Relaxed structures: ScAs

In ScAs, one Sc atom in 16 was replaced by Sn or Hf. All runs used one cell of 32 atoms, in which the atoms and the lattice relaxed.

Sn substituting for Sc in ScAs (P63/mmc), 1 in 16, relaxed in r2SCAN (VASP):
{"group": "P3m1", "cell": {"a": 7.771, "c": 12.925}, "sites": [["As", "1a", 0, 0, 0.2501], ["As", "1b", "1/3", "2/3", 0.0008], ["As", "1b", "1/3", "2/3", 0.499], ["As", "1c", "2/3", "1/3", 0.7489], ["As", "3d", 0.1749, 0.3497, 0.7526], ["As", "3d", 0.3308, 0.1654, 0.0001], ["As", "3d", 0.3341, 0.1671, 0.4997], ["As", "3d", 0.5003, 0.0007, 0.2493], ["Sc", "1a", 0, 0, 0.875], ["Sc", "1c", "2/3", "1/3", 0.1198], ["Sc", "1c", "2/3", "1/3", 0.3751], ["Sc", "3d", 0.1669, 0.3339, 0.1212], ["Sc", "3d", 0.1672, 0.3344, 0.377], ["Sc", "3d", 0.5004, 0.0007, 0.6205], ["Sc", "3d", 0.5017, 0.0034, 0.88], ["Sn", "1a", 0, 0, 0.6303]]}

Sn substituting for Sc in ScAs (P63/mmc), 1 in 16, relaxed in PBEsol (VASP):
{"group": "P3m1", "cell": {"a": 7.679, "c": 12.799}, "sites": [["As", "1a", 0, 0, 0.2498], ["As", "1b", "1/3", "2/3", 0.0006], ["As", "1b", "1/3", "2/3", 0.4988], ["As", "1c", "2/3", "1/3", 0.7485], ["As", "3d", 0.1768, 0.3537, 0.7531], ["As", "3d", 0.3299, 0.165, 0.0004], ["As", "3d", 0.3336, 0.1668, 0.4993], ["As", "3d", 0.5005, 0.001, 0.2492], ["Sc", "1a", 0, 0, 0.8751], ["Sc", "1c", "2/3", "1/3", 0.1193], ["Sc", "1c", "2/3", "1/3", 0.3753], ["Sc", "3d", 0.1672, 0.3345, 0.1209], ["Sc", "3d", 0.1674, 0.3347, 0.3768], ["Sc", "3d", 0.5004, 0.0009, 0.6198], ["Sc", "3d", 0.5024, 0.0049, 0.8806], ["Sn", "1a", 0, 0, 0.632]]}

Hf substituting for Sc in ScAs (P63/mmc), 1 in 16, relaxed in r2SCAN (VASP):
{"group": "P3m1", "cell": {"a": 7.724, "c": 12.898}, "sites": [["As", "1a", 0, 0, 0.25], ["As", "1b", "1/3", "2/3", 0.5002], ["As", "1b", "1/3", "2/3", 0.999], ["As", "1c", "2/3", "1/3", 0.7501], ["As", "3d", 0.1653, 0.3306, 0.7485], ["As", "3d", 0.3309, 0.1655, 0.5012], ["As", "3d", 0.3334, 0.1667, 0.9998], ["As", "3d", 0.5003, 0.0006, 0.2504], ["Hf", "1a", 0, 0, 0.6214], ["Sc", "1a", 0, 0, 0.8793], ["Sc", "1c", "2/3", "1/3", 0.122], ["Sc", "1c", "2/3", "1/3", 0.3787], ["Sc", "3d", 0, 0.5, 0.6217], ["Sc", "3d", 0.1667, 0.3333, 0.1217], ["Sc", "3d", 0.1671, 0.3342, 0.3778], ["Sc", "3d", 0.5008, 0.0017, 0.8786]]}

Hf substituting for Sc in ScAs (P63/mmc), 1 in 16, relaxed in PBEsol (VASP):
{"group": "P3m1", "cell": {"a": 7.625, "c": 12.797}, "sites": [["As", "1a", 0, 0, 0.2501], ["As", "1b", "1/3", "2/3", 0.5002], ["As", "1b", "1/3", "2/3", 0.9992], ["As", "1c", "2/3", "1/3", 0.7502], ["As", "3d", 0.1657, 0.3314, 0.7489], ["As", "3d", 0.332, 0.166, 0.5007], ["As", "3d", 0.3333, 0.1666, 0.9999], ["As", "3d", 0.5002, 0.0005, 0.2503], ["Hf", "1a", 0, 0, 0.6211], ["Sc", "1a", 0, 0, 0.8792], ["Sc", "1c", "2/3", "1/3", 0.1217], ["Sc", "1c", "2/3", "1/3", 0.3787], ["Sc", "3d", 0.1667, 0.3334, 0.1215], ["Sc", "3d", 0.167, 0.3341, 0.3781], ["Sc", "3d", 0.5, 0.0001, 0.6216], ["Sc", "3d", 0.5007, 0.0014, 0.8789]]}
